Relaxed structures: Ba2Zn3As2O2

In Ba2Zn3As2O2, every Zn atom was replaced by Ca, Mn, Cu or Hg. Each began in the structure of Ba2Zn3As2O2, and the atoms and the lattice relaxed within its symmetry.

Ba2Zn3As2O2 (I4/mmm), unstable to distortion according to a learned potential, relaxed in PBEsol:
{"group": "I4/mmm", "cell": {"a": 4.143, "c": 19.46}, "sites": [["As", "4e", 0, 0, 0.1734], ["Ba", "4e", 0, 0, 0.4107], ["O", "4c", 0, 0.5, 0], ["Zn", "2a", 0, 0, 0], ["Zn", "4d", 0, 0.5, 0.25]]}

Ba2Mn3As2O2 (I4/mmm), spin-polarized, not the ground state, relaxed in PBEsol:
{"group": "I4/mmm", "cell": {"a": 3.907, "c": 20.421}, "sites": [["As", "4e", 0, 0, 0.1838], ["Ba", "4e", 0, 0, 0.4067], ["Mn", "2a", 0, 0, 0], ["Mn", "4d", 0, 0.5, 0.25], ["O", "4c", 0, 0.5, 0]]}

Ba2Hg3As2O2 (I4/mmm), unstable to distortion according to a learned potential, relaxed in PBEsol:
{"group": "I4/mmm", "cell": {"a": 4.491, "c": 19.126}, "sites": [["As", "4e", 0, 0, 0.1628], ["Ba", "4e", 0, 0, 0.411], ["Hg", "2a", 0, 0, 0], ["Hg", "4d", 0, 0.5, 0.25], ["O", "4c", 0, 0.5, 0]]}

Ba2Mn3As2O2 (I4/mmm), held on the lattice of Ba2Zn3As2O2, spin-polarized, relaxed in PBEsol:
{"group": "I4/mmm", "cell": {"a": 4.144, "c": 19.451}, "sites": [["As", "4e", 0, 0, 0.1858], ["Ba", "4e", 0, 0, 0.4078], ["Mn", "2a", 0, 0, 0], ["Mn", "4d", 0, 0.5, 0.25], ["O", "4c", 0, 0.5, 0]]}
